Relaxed structures: SrNiF4

The outermost plane of F on both faces of a (010) film of SrNiF4 was replaced by H, Cl or Br. The film has 12 atoms in its cell. They relaxed, at the in-plane lattice that an earlier step gave it.

A (010) film of SrNiF4, about 7 Å thick (on the ordered crystal's own axes), spin-polarized, not the ground state, relaxed in PBEsol:
12
Lattice="5.5686 0 0 0 3.9799 0 0 0 18.846" pbc="T T F"
F 1.261 0 6.566
F 4.159 0 7.099
Sr 5.564 1.99 7.496
Ni 2.492 0 8.081
F 2.396 1.99 8.32
F 0.663 0 9.02
F 3.447 0 9.827
F 5.18 1.99 10.526
Ni 5.276 0 10.765
Sr 2.78 1.99 11.35
F 1.375 0 11.747
F 4.045 0 12.28

A (010) film of SrNiF4, about 7 Å thick (on the ordered crystal's own axes), with H for the outermost F, spin-polarized, relaxed in PBEsol:
12
Lattice="5.5686 0 0 0 3.9799 0 0 0 18.7157" pbc="T T F"
H 1.418 0 6.601
F 4.201 0 7.03
Ni 2.382 0 7.827
Sr 5.375 1.99 7.793
F 2.448 1.99 8.286
F 0.71 0 9.046
F 3.494 0 9.67
F 5.233 1.99 10.43
Ni 5.167 0 10.889
Sr 2.591 1.99 10.922
F 1.417 0 11.685
H 4.202 0 12.115

A (010) film of SrNiF4, about 7 Å thick (on the ordered crystal's own axes), with Cl for the outermost F, spin-polarized, relaxed in PBEsol:
12
Lattice="5.5686 0 0 0 3.9799 0 0 0 18.7157" pbc="T T F"
Cl 1.4 0 6.007
F 4.174 0 7.133
Sr 5.439 1.99 7.571
Ni 2.464 0 7.995
F 2.406 1.99 8.361
F 0.652 0 8.924
F 3.437 0 9.791
F 5.19 1.99 10.354
Ni 5.248 0 10.721
Sr 2.654 1.99 11.145
F 1.389 0 11.583
Cl 4.184 0 12.708

A (010) film of SrNiF4, about 7 Å thick (on the ordered crystal's own axes), with Br for the outermost F, spin-polarized, relaxed in PBEsol:
12
Lattice="5.5686 0 0 0 3.9799 0 0 0 18.7157" pbc="T T F"
Br 1.421 0 5.819
F 4.176 0 7.149
Sr 5.413 1.99 7.602
Ni 2.455 0 7.981
F 2.412 1.99 8.361
F 0.657 0 8.915
F 3.441 0 9.801
F 5.196 1.99 10.354
Ni 5.24 0 10.735
Sr 2.628 1.99 11.114
F 1.391 0 11.566
Br 4.206 0 12.897
